Relaxed structures: Cr4SnS8

Films of Cr4SnS8 with (001) faces were cut to different thicknesses. Each has the bulk's composition, and bare surfaces. Indices refer to the conventional cell of the ordered crystal (F-43m). The in-plane lattice was held at the bulk's, and all atoms relaxed.

Cr4SnS8 (F-43m), spin-polarized, relaxed in PBEsol:
{"group": "F-43m", "cell": {"a": 9.992}, "sites": [["Cr", "16e", 0.1172, 0.1172, 0.3828], ["S", "16e", 0.1151, 0.1151, 0.6151], ["S", "16e", 0.1417, 0.1417, 0.1417], ["Sn", "4a", 0, 0, 0]]}

The (001) surface of Cr4SnS8 (F-43m), 5.0 Å film, spin-polarized, relaxed in r2SCAN:
13
Lattice="7.1675 0 0 0 7.1675 0 0 0 15.8312" pbc="T T F"
S 3.584 1.575 6.516
S 3.584 5.593 6.516
S 0 1.587 6.683
S 0 5.581 6.683
Cr 1.753 0 6.861
Cr 5.415 0 6.861
Sn 3.584 3.584 7.916
Cr 0 1.753 8.97
Cr 0 5.415 8.97
S 1.587 0 9.148
S 5.581 0 9.148
S 1.575 3.584 9.315
S 5.593 3.584 9.315

The (001) surface of Cr4SnS8 (F-43m), 5.0 Å film, spin-polarized, relaxed in PBEsol:
13
Lattice="7.0654 0 0 0 7.0654 0 0 0 15.8312" pbc="T T F"
S 3.533 1.448 6.532
S 3.533 5.618 6.532
S 0 1.551 6.599
S 0 5.514 6.599
Cr 1.724 0 6.995
Cr 5.341 0 6.995
Sn 3.533 3.533 7.916
Cr 0 1.724 8.836
Cr 0 5.341 8.836
S 1.551 0 9.232
S 5.514 0 9.232
S 1.448 3.533 9.3
S 5.618 3.533 9.3

The (001) surface of Cr4SnS8 (F-43m), 10.0 Å film, spin-polarized, relaxed in r2SCAN:
26
Lattice="7.1675 0 0 0 7.1675 0 0 0 20.8268" pbc="T T F"
S 3.584 1.552 6.455
S 3.584 5.615 6.455
S 0 1.599 6.764
S 0 5.568 6.764
Cr 1.724 0 6.887
Cr 5.443 0 6.887
Sn 3.584 3.584 7.769
Cr 0 1.68 9.135
Cr 0 5.488 9.135
S 1.636 0 9.163
S 5.532 0 9.163
S 1.608 3.584 9.255
S 5.56 3.584 9.255
S 0 1.976 11.572
S 0 5.192 11.572
S 3.584 1.948 11.664
Cr 1.904 3.584 11.692
Cr 5.263 3.584 11.692
S 3.584 5.22 11.664
Sn 0 0 13.058
Cr 3.584 1.86 13.939
Cr 3.584 5.308 13.939
S 1.985 3.584 14.063
S 5.183 3.584 14.063
S 2.031 0 14.372
S 5.136 0 14.372

The (001) surface of Cr4SnS8 (F-43m), 10.0 Å film, spin-polarized, relaxed in PBEsol:
26
Lattice="7.0654 0 0 0 7.0654 0 0 0 20.8268" pbc="T T F"
S 3.533 1.429 6.492
S 3.533 5.636 6.492
S 0 1.587 6.825
S 0 5.478 6.825
Cr 1.703 0 6.99
Cr 5.363 0 6.99
Sn 3.533 3.533 7.769
S 1.634 0 9.229
S 5.431 0 9.229
Cr 0 1.648 9.173
Cr 0 5.418 9.173
S 1.539 3.533 9.294
S 5.527 3.533 9.294
S 0 1.994 11.533
S 0 5.071 11.533
S 3.533 1.899 11.598
S 3.533 5.167 11.598
Cr 1.885 3.533 11.654
Cr 5.18 3.533 11.654
Sn 0 0 13.057
Cr 3.533 1.83 13.836
Cr 3.533 5.235 13.836
S 1.946 3.533 14.002
S 5.12 3.533 14.002
S 2.104 0 14.335
S 4.962 0 14.335

The (001) surface of Cr4SnS8 (F-43m), 15.0 Å film, spin-polarized, relaxed in r2SCAN:
39
Lattice="7.1675 0 0 0 7.1675 0 0 0 25.8225" pbc="T T F"
S 3.584 1.554 6.418
S 3.584 5.613 6.418
S 0 1.598 6.722
S 0 5.569 6.722
Cr 1.727 0 6.851
Cr 5.44 0 6.851
Sn 3.584 3.584 7.74
S 1.633 0 9.126
S 5.535 0 9.126
Cr 0 1.689 9.087
Cr 0 5.478 9.087
S 1.622 3.584 9.232
S 5.546 3.584 9.232
S 0 1.998 11.522
S 0 5.169 11.522
Cr 1.919 3.584 11.717
Cr 5.248 3.584 11.717
S 3.584 1.94 11.758
S 3.584 5.227 11.758
Sn 0 0 12.911
Cr 3.584 1.919 14.105
S 1.94 3.584 14.064
S 5.227 3.584 14.064
Cr 3.584 5.248 14.105
S 1.998 0 14.3
S 5.169 0 14.3
S 3.584 1.622 16.59
S 3.584 5.546 16.59
Cr 1.689 0 16.736
Cr 5.478 0 16.736
S 0 1.633 16.696
S 0 5.535 16.696
Sn 3.584 3.584 18.083
Cr 0 1.727 18.972
Cr 0 5.44 18.972
S 1.598 0 19.1
S 5.569 0 19.1
S 1.554 3.584 19.405
S 5.613 3.584 19.405

The (001) surface of Cr4SnS8 (F-43m), 15.0 Å film, spin-polarized, relaxed in PBEsol:
39
Lattice="7.0654 0 0 0 7.0654 0 0 0 25.8225" pbc="T T F"
S 3.533 1.428 6.493
S 3.533 5.637 6.493
S 0 1.581 6.807
S 0 5.484 6.807
Cr 1.705 0 7.003
Cr 5.36 0 7.003
Sn 3.533 3.533 7.773
S 1.631 0 9.236
S 5.434 0 9.236
Cr 0 1.658 9.15
Cr 0 5.407 9.15
S 1.558 3.533 9.295
S 5.507 3.533 9.295
S 0 2.031 11.493
S 0 5.034 11.493
Cr 1.884 3.533 11.714
Cr 5.181 3.533 11.714
S 3.533 1.9 11.78
S 3.533 5.166 11.78
Sn 0 0 12.911
S 1.9 3.533 14.042
S 5.166 3.533 14.042
Cr 3.533 1.884 14.109
Cr 3.533 5.181 14.109
S 2.031 0 14.33
S 5.034 0 14.33
S 3.533 1.558 16.528
S 3.533 5.507 16.528
S 0 1.631 16.587
S 0 5.434 16.587
Cr 1.658 0 16.672
Cr 5.407 0 16.672
Sn 3.533 3.533 18.049
Cr 0 1.705 18.819
Cr 0 5.36 18.819
S 1.581 0 19.015
S 5.484 0 19.015
S 1.428 3.533 19.329
S 5.637 3.533 19.329
